Cubic Cu4InSb from first principles

The starting structure is a calculated one from the Alexandria database (agm005443313).

Method
We optimised the atoms and lattice with plane-wave r2SCAN in VASP, keeping the symmetry. For comparison we relaxed it with PBEsol (Quantum ESPRESSO) and the machine-learned potential MACE-MPA-0.

Computing times, on virtual CPUs of a shared Intel Xeon server
Method | k-points | One run
r2SCAN (VASP) | 10×10×10 | not given
r2SCAN (GPAW) | 10×10×10 | 2.1 min on 6 CPUs
PBEsol (Quantum ESPRESSO) | 10×10×10 | not given
LAK (VASP) | 10×10×10 | not given
TASK (VASP) | 10×10×10 | not given
HSE06 (VASP) | 6×6×6 | not given
M06-SX (VASP) | 6×6×6 | not given
MACE-MPA-0 | n/a | under 1 s on 1 CPU
One run is the wall time to compute the 6-atom cell from scratch, at fixed geometry with those k-points, plus any analysis of its bands, orbitals and charges, which differs between methods.

Structure
The crystal is cubic, F-43m (No. 216), with a = 7.171 Å. Its sites are Cu 16e (0.125, 0.125, 0.625); In 4a (0, 0, 0); Sb 4c (1/4, 1/4, 1/4).

Properties
Formation energy (eV/atom): r2SCAN gives 0.085, PBEsol gives 0.050, MACE-MPA-0 gives 0.051
Volume per atom (Å³): r2SCAN gives 15.37, PBEsol gives 15.00, MACE-MPA-0 gives 15.69
Bulk modulus (GPa): MACE-MPA-0 gives 84

It has no band gap in r2SCAN.

Stability
At 0 K, MACE-MPA-0 finds no imaginary vibration in a supercell of 48 atoms. In r2SCAN it is unstable against its elements.